Tetragonal Mg2ZrCu from first principles

The starting structure is a calculated one from the Alexandria database (agm005786292).

The geometry is from r2SCAN (our DFT code, 500 eV cutoff) under symmetry constraints. Values from the hybrid HSE06 (our DFT code) follow a separate relaxation.

Computing times, on virtual CPUs of a shared AMD EPYC server
Method | k-points | One run
r2SCAN (our DFT code) | 8×8×8 | 76 s on 1 CPU
r2SCAN+SOC (our DFT code) | 8×8×8 | 80 s on 2 CPUs
r2SCAN-L (VASP) | 8×8×8 | not given
HSE06 (our DFT code) | 7×7×7 | 63 s on 8 CPUs
One run is the wall time to compute the 8-atom cell from scratch, at fixed geometry with those k-points, plus any analysis of its bands, orbitals and charges, which differs between methods.

The resistivity is only the part that phonons cause in a perfect, ordered crystal, by the Boltzmann equation with harmonic phonons and no thermal expansion. In tests, half of 74 compounds measured 1.1 to 2 times r2SCAN's value, or 1.2 to 2.1 times PBEsol's, in part from their defects. A quarter measured more, carbides often several times as much, and a few about a third less than was computed. The mean over directions is the inverse of the mean conductivity, and is near a polycrystal's value. HSE06 tends to make a metal's bands too wide and its moments too large, so a GGA is often nearer to measurement.

The crystal is tetragonal (I4/mmm). Its primitive cell in JSON:
{"lattice_angstrom": [[0.0, -4.4546, 0.0], [-4.4546, 0.0, 0.0], [2.2273, -2.2273, -7.7165]], "species": ["Mg", "Mg", "Mg", "Mg", "Cu", "Cu", "Zr", "Zr"], "fractional": [[0.5, 0.0, 0.0], [0.0, 0.5, 0.0], [0.1438, 0.8562, 0.7124], [0.8562, 0.1438, 0.2876], [0.75, 0.75, 0.5], [0.25, 0.25, 0.5], [0.3493, 0.6507, 0.3014], [0.6507, 0.3493, 0.6986]]}

Method | Formation energy (eV/atom) | Volume per atom (Å³) | Resistivity from phonons at 300 K (mean over directions), in μΩ cm
r2SCAN | −0.084 | 19.14 | 36.6
HSE06 | −0.074 | 19.24 | n/a

It has no band gap in r2SCAN, and the states at the Fermi level are mainly Zr d. It has none in HSE06 either.

At 0 K, r2SCAN finds no imaginary vibration in a supercell of 216 atoms.